Relaxed structures: Zn5SSe3Te

In Zn5SSe3Te, every Zn atom was replaced by Mg, Mn or Cd. Each began in the structure of Zn5SSe3Te, and the atoms and the lattice relaxed within its symmetry.

Zn5SSe3Te (R3m), relaxed in vdW-DF3-opt1 (Quantum ESPRESSO):
{"group": "R3m", "cell": {"a": 4.016, "c": 49.207}, "sites": [["S", "3a", 0, 0, 0.147], ["Se", "3a", 0, 0, 0.3514], ["Se", "3a", 0, 0, 0.7506], ["Se", "3a", 0, 0, 0.9521], ["Te", "3a", 0, 0, 0.5491], ["Zn", "3a", 0, 0, 0.0018], ["Zn", "3a", 0, 0, 0.1939], ["Zn", "3a", 0, 0, 0.4011], ["Zn", "3a", 0, 0, 0.6024], ["Zn", "3a", 0, 0, 0.8004]]}

Mg5SSe3Te (R3m), relaxed in PBEsol (our DFT code):
{"group": "R3m", "cell": {"a": 4.221, "c": 51.911}, "sites": [["Mg", "3a", 0, 0, 0.1999], ["Mg", "3a", 0, 0, 0.397], ["Mg", "3a", 0, 0, 0.5989], ["Mg", "3a", 0, 0, 0.8066], ["Mg", "3a", 0, 0, 0.998], ["S", "3a", 0, 0, 0.8536], ["Se", "3a", 0, 0, 0.0476], ["Se", "3a", 0, 0, 0.2494], ["Se", "3a", 0, 0, 0.6485], ["Te", "3a", 0, 0, 0.4505]]}

Mn5SSe3Te (R3m), spin-polarized, not the ground state, relaxed in PBEsol (our DFT code):
{"group": "R3m", "cell": {"a": 4.089, "c": 50.828}, "sites": [["Mn", "3a", 0, 0, 0.1986], ["Mn", "3a", 0, 0, 0.3977], ["Mn", "3a", 0, 0, 0.5986], ["Mn", "3a", 0, 0, 0.8077], ["Mn", "3a", 0, 0, 0.9983], ["S", "3a", 0, 0, 0.8537], ["Se", "3a", 0, 0, 0.0478], ["Se", "3a", 0, 0, 0.2487], ["Se", "3a", 0, 0, 0.6482], ["Te", "3a", 0, 0, 0.4508]]}

Cd5SSe3Te (R3m), relaxed in vdW-DF3-opt1 (Quantum ESPRESSO):
{"group": "R3m", "cell": {"a": 4.341, "c": 53.282}, "sites": [["Cd", "3a", 0, 0, 0.0018], ["Cd", "3a", 0, 0, 0.1941], ["Cd", "3a", 0, 0, 0.4011], ["Cd", "3a", 0, 0, 0.6023], ["Cd", "3a", 0, 0, 0.8004], ["S", "3a", 0, 0, 0.1468], ["Se", "3a", 0, 0, 0.3514], ["Se", "3a", 0, 0, 0.7506], ["Se", "3a", 0, 0, 0.9521], ["Te", "3a", 0, 0, 0.5495]]}

Mn5SSe3Te (R3m), held on the lattice of Zn5SSe3Te, spin-polarized, relaxed in r2SCAN (our DFT code):
{"group": "R3m", "cell": {"a": 4.033, "c": 49.401}, "sites": [["Mn", "3a", 0, 0, 0.1989], ["Mn", "3a", 0, 0, 0.3971], ["Mn", "3a", 0, 0, 0.5984], ["Mn", "3a", 0, 0, 0.8077], ["Mn", "3a", 0, 0, 0.9977], ["S", "3a", 0, 0, 0.8547], ["Se", "3a", 0, 0, 0.0477], ["Se", "3a", 0, 0, 0.249], ["Se", "3a", 0, 0, 0.6484], ["Te", "3a", 0, 0, 0.4504]]}

Mn5SSe3Te (R3m), held on the lattice of Zn5SSe3Te, spin-polarized, relaxed in PBEsol (our DFT code):
{"group": "R3m", "cell": {"a": 4.007, "c": 49.109}, "sites": [["Mn", "3a", 0, 0, 0.1976], ["Mn", "3a", 0, 0, 0.3976], ["Mn", "3a", 0, 0, 0.5981], ["Mn", "3a", 0, 0, 0.8086], ["Mn", "3a", 0, 0, 0.9978], ["S", "3a", 0, 0, 0.855], ["Se", "3a", 0, 0, 0.0477], ["Se", "3a", 0, 0, 0.2484], ["Se", "3a", 0, 0, 0.648], ["Te", "3a", 0, 0, 0.4511]]}
